In6P5As (P-4m2)

In6P5As was modelled from Ga6P5As (P-4m2; itself made from GaP by substitution) by replacing Ga by In.

The geometry is from PBEsol (Quantum ESPRESSO, 50 Ry cutoff) under symmetry constraints. Single-point runs followed with the hybrid HSE06@PBE (GPAW). Values from the machine-learned potential SevenNet-0 and LDA (VASP) follow a separate relaxation.

Computing times, on virtual CPUs of a shared server
Method | k-points | One run
PBEsol (Quantum ESPRESSO) | 6×6×2 | 2.4 min on 6 CPUs
LDA (VASP) | 6×6×2 | not given
HSE06@PBE (GPAW) | 4×4×1 | not given
SevenNet-0 | n/a | under 1 s on 1 CPU
One run is the wall time to compute the 12-atom cell from scratch, at fixed geometry with those k-points, plus any analysis of its bands, orbitals and charges, which differs between methods.

The formation energy's elemental references include orthorhombic P.

The crystal is tetragonal (P-4m2). Its primitive cell in extended XYZ format, in Å:
12
Lattice="4.1817 0 0 0 0 -4.1817 0 17.6999 0" pbc="T T T"
P 0 3.022 0
P 2.091 5.937 -2.091
P 0 8.85 0
P 2.091 11.763 -2.091
P 0 14.678 0
In 2.091 13.22 0
In 0 16.137 -2.091
In 2.091 1.563 0
In 0 4.48 -2.091
In 2.091 7.393 0
In 0 10.307 -2.091
As 2.091 0 -2.091

Property | PBEsol | HSE06@PBE | SevenNet-0 | LDA
Band gap (eV) | 0.37 | 1.14 | n/a | 0.40
Formation energy (eV/atom) | −0.203 | n/a | −0.216 | −0.212
Volume per atom (Å³) | 25.79 | n/a | 26.87 | 25.24
Bulk modulus (GPa) | n/a | n/a | 56 | n/a
Harmonic-mean electron mass (m_e) | 0.031 | n/a | n/a | 0.033
Harmonic-mean hole mass (m_e) | 0.08 | n/a | n/a | 0.08

In PBEsol the gap is direct; the valence edge is mainly P p and As p; the conduction edge is mainly In s and P s. mBJ in the program VASP has no result, as it failed a test of convergence.

At 0 K, SevenNet-0 finds no imaginary vibration in a supercell of 48 atoms.